Trigonal LaAu2AgAl2 from first principles

LaAu2AgAl2 was built from SrAu2AgAl2 (P-3m1) by replacing Sr by La.

Our DFT code relaxed the cell in r2SCAN, with our DFT code's soft PAW datasets, plane waves to 500 eV, Gaussian smearing of 0.1 eV. A copy was also relaxed with PBEsol (our DFT code).

Computing times, on virtual CPUs of a shared Intel Xeon server
Method | k-points | One run
r2SCAN (our DFT code) | 10×10×5 | 76 s on 1 CPU
PBEsol (our DFT code) | 10×10×5 | 33 s on 1 CPU
r2SCAN+SOC (VASP) | 10×10×5 | not given
OFR2 (VASP) | 10×10×5 | not given
HSE06 (our DFT code) | 8×8×4 | 90 s on 4 CPUs
HISS (our DFT code) | 8×8×4 | 97 s on 4 CPUs
One run is the wall time to compute the 6-atom cell from scratch, at fixed geometry with those k-points, plus any analysis of its bands, orbitals and charges, which differs between methods.

The plasma energy is the unscreened one, from the bands' slopes on the Fermi surface, which was sampled on a fine grid of its own, and not on the k-mesh. It is not the plasmon's energy, which is shifted by transitions between bands. Among metals that have been measured, Drude fits to optical data mostly come within 10% of such values for simple and noble metals. They are up to about 40% lower for transition metals and their compounds, and lower still for strongly correlated ones. The mean over directions is a root mean square, and can be far from the value in any one direction: here the values in the basal plane and along c differ by a factor of up to 1.8. Spin-orbit coupling can matter with Au: in tests on metals with 5d elements, it lowered the plasma energy by 5% typically and 17% at most. The resistivity is only the part that phonons cause in a perfect, ordered crystal, by the Boltzmann equation with harmonic phonons and no thermal expansion. In tests, half of 74 compounds measured 1.1 to 2 times r2SCAN's value, or 1.2 to 2.1 times PBEsol's, in part from their defects. A quarter measured more, carbides often several times as much, and a few about a third less than was computed. Spin-orbit coupling is left out, and can matter with Au: in tests with Ta, W, Re, Ir and Pt, leaving it out put the resistivity 4 to 36% low. The mean over directions is the inverse of the mean conductivity, and is near a polycrystal's value.

The crystal is trigonal (P-3m1). Its primitive cell in extended XYZ format, in Å:
6
Lattice="4.4327 0 0 -2.2164 3.8389 0 0 0 7.2398" pbc="T T T"
Al 0 2.559 4.802
Al 2.216 1.28 2.437
La 0 0 0
Ag 0 0 3.62
Au 0 2.559 2.035
Au 2.216 1.28 5.205

At 0 K, r2SCAN finds no imaginary vibration in a supercell of 192 atoms.

Method | Formation energy (eV/atom) | Volume per atom (Å³) | Resistivity from phonons at 300 K (mean over directions), in μΩ cm | Drude plasma energy (mean over directions), in eV
r2SCAN | −0.628 | 20.53 | 21.3 | 5.14
PBEsol | −0.600 | 19.96 | 23.8 | 4.98

It has no band gap in r2SCAN. It has none in HSE06 or HISS either.